Crystal record: Pb2GeSiSe8 (C2/m)

This crystal was modelled from Sn2GeSiO8 (C2/m; itself made from SnO2 by substitution) by replacing Sn by Pb, then replacing O by Se.

Our DFT code relaxed the cell in r2SCAN, with our DFT code's soft PAW datasets, plane waves to 500 eV, Gaussian smearing of 0.1 eV. A copy was also relaxed with the hybrid HSE06 (our DFT code).

Computing times, on virtual CPUs of a shared AMD EPYC server
Method | k-points | One run
r2SCAN (our DFT code) | 5×5×6 | 94 s on 2 CPUs
SCAN+rVV10 (VASP) | 5×5×6 | not given
r2SCAN+rVV10 (our DFT code) | 5×5×6 | 61 s on 2 CPUs
HSE06 (our DFT code) | 5×5×6 | 77 s on 12 CPUs
HSE12s (VASP) | 3×3×3 | not given
One run is the wall time to compute the 12-atom cell from scratch, at fixed geometry with those k-points, plus any analysis of its bands, orbitals and charges, which differs between methods.

An atom moved by 1.1 Å as the cell relaxed, so its bonds may not be those that it was built with. The cell's proportions changed by 30% as it relaxed. A machine-learned potential finds that this structure, once disturbed, distorts and gains at least 39 meV per atom. HSE06 tends to make a metal's bands too wide and its moments too large, so a GGA is often nearer to measurement. The density of states is a broadened average over interpolated bands, and can be 20% or more from the value at the Fermi level itself.

The crystal is monoclinic (C2/m). Its primitive cell in POSCAR format:
Pb2GeSiSe8
1.0
6.6186 -3.5921 0.3418
6.6186 3.5921 0.3418
0.369 0 6.5525
Se Si Ge Pb
8 1 1 2
Direct
0.3924 0.8623 0.9111
0.6076 0.1377 0.0889
0.9319 0.9319 0.6255
0.5661 0.5661 0.3678
0.8623 0.3924 0.9111
0.1377 0.6076 0.0889
0.4339 0.4339 0.6322
0.0681 0.0681 0.3745
0.5 0.5 0
0 0 0
0.5 0 0.5
0 0.5 0.5

Property | Method and value
Formation energy (eV/atom) | r2SCAN gives −0.182, HSE06 gives −0.135
Volume per atom (Å³) | r2SCAN gives 25.89, HSE06 gives 25.61
Density of states within 0.4 eV of E_F (states/eV per atom) | r2SCAN gives 0.28, HSE06 gives 0.22
Highest phonon at Γ (cm⁻¹) | r2SCAN gives 341

It has no band gap in r2SCAN, and the states at the Fermi level are mainly Se p. It has none in HSE06 either. The machine-learned potential MACE-MPA-0 has no result, as it relaxes the crystal to another structure.

At 0 K, r2SCAN finds it unstable, with imaginary vibration at the zone centre (down to 84i cm⁻¹).